Relaxed structures: LiNbCoAl

In LiNbCoAl, one Nb atom in 16 was replaced by Ti, Hf or Ta. All runs used one cell of 64 atoms, in which the atoms and the lattice relaxed.

Ti substituting for Nb in LiNbCoAl (F-43m), 1 in 16, relaxed in r2SCAN:
{"group": "I-43m", "cell": {"a": 11.829}, "sites": [["Al", "8c", 0.2495, 0.2495, 0.7505], ["Al", "12d", 0, 0.25, 0.5], ["Al", "12e", 0, 0, 0.2491], ["Co", "8c", 0.1262, 0.1262, 0.1262], ["Co", "24g", 0.1248, 0.1248, 0.625], ["Li", "8c", 0.123, 0.123, 0.877], ["Li", "24g", 0.1251, 0.1251, 0.3749], ["Nb", "6b", 0, 0, 0.5], ["Nb", "24g", 0.0001, 0.2497, 0.2497], ["Ti", "2a", 0, 0, 0]]}

Ti substituting for Nb in LiNbCoAl (F-43m), 1 in 16, relaxed in PBEsol:
{"group": "I-43m", "cell": {"a": 11.782}, "sites": [["Al", "8c", 0.2495, 0.2495, 0.7505], ["Al", "12d", 0, 0.25, 0.5], ["Al", "12e", 0, 0, 0.2492], ["Co", "8c", 0.1261, 0.1261, 0.1261], ["Co", "24g", 0.1248, 0.1248, 0.6249], ["Li", "8c", 0.1229, 0.1229, 0.8771], ["Li", "24g", 0.1251, 0.1251, 0.3749], ["Nb", "6b", 0, 0, 0.5], ["Nb", "24g", 0.0001, 0.2497, 0.2497], ["Ti", "2a", 0, 0, 0]]}

Hf substituting for Nb in LiNbCoAl (F-43m), 1 in 16, relaxed in r2SCAN:
{"group": "I-43m", "cell": {"a": 11.851}, "sites": [["Al", "8c", 0.2495, 0.2495, 0.7505], ["Al", "12d", 0, 0.25, 0.5], ["Al", "12e", 0, 0, 0.2509], ["Co", "8c", 0.1282, 0.1282, 0.1282], ["Co", "24g", 0.1248, 0.1248, 0.6248], ["Hf", "2a", 0, 0, 0], ["Li", "8c", 0.126, 0.126, 0.874], ["Li", "24g", 0.1248, 0.3746, 0.6254], ["Nb", "6b", 0, 0, 0.5], ["Nb", "24g", 0.0005, 0.2499, 0.2499]]}

Hf substituting for Nb in LiNbCoAl (F-43m), 1 in 16, relaxed in PBEsol:
{"group": "I-43m", "cell": {"a": 11.804}, "sites": [["Al", "8c", 0.2495, 0.2495, 0.7505], ["Al", "12d", 0, 0.25, 0.5], ["Al", "12e", 0, 0, 0.251], ["Co", "8c", 0.1281, 0.1281, 0.1281], ["Co", "24g", 0.1248, 0.3752, 0.3752], ["Hf", "2a", 0, 0, 0], ["Li", "8c", 0.1259, 0.1259, 0.8741], ["Li", "24g", 0.1248, 0.3747, 0.6253], ["Nb", "6b", 0, 0, 0.5], ["Nb", "24g", 0.0004, 0.2499, 0.2499]]}

Ta substituting for Nb in LiNbCoAl (F-43m), 1 in 16, relaxed in r2SCAN:
{"group": "I-43m", "cell": {"a": 11.835}, "sites": [["Al", "8c", 0.2499, 0.2499, 0.2499], ["Al", "12d", 0, 0.25, 0.5], ["Al", "12e", 0, 0, 0.2493], ["Co", "8c", 0.1247, 0.1247, 0.1247], ["Co", "24g", 0.125, 0.125, 0.6251], ["Li", "8c", 0.1254, 0.1254, 0.8746], ["Li", "24g", 0.1248, 0.1248, 0.3748], ["Nb", "6b", 0, 0, 0.5], ["Nb", "24g", 0.0001, 0.2501, 0.7499], ["Ta", "2a", 0, 0, 0]]}

Ta substituting for Nb in LiNbCoAl (F-43m), 1 in 16, relaxed in PBEsol:
{"group": "I-43m", "cell": {"a": 11.788}, "sites": [["Al", "8c", 0.2499, 0.2499, 0.2499], ["Al", "12d", 0, 0.25, 0.5], ["Al", "12e", 0, 0, 0.2495], ["Co", "8c", 0.1247, 0.1247, 0.1247], ["Co", "24g", 0.125, 0.125, 0.625], ["Li", "8c", 0.1254, 0.1254, 0.8746], ["Li", "24g", 0.1248, 0.1248, 0.3748], ["Nb", "6b", 0, 0, 0.5], ["Nb", "24g", 0.0001, 0.2501, 0.7499], ["Ta", "2a", 0, 0, 0]]}
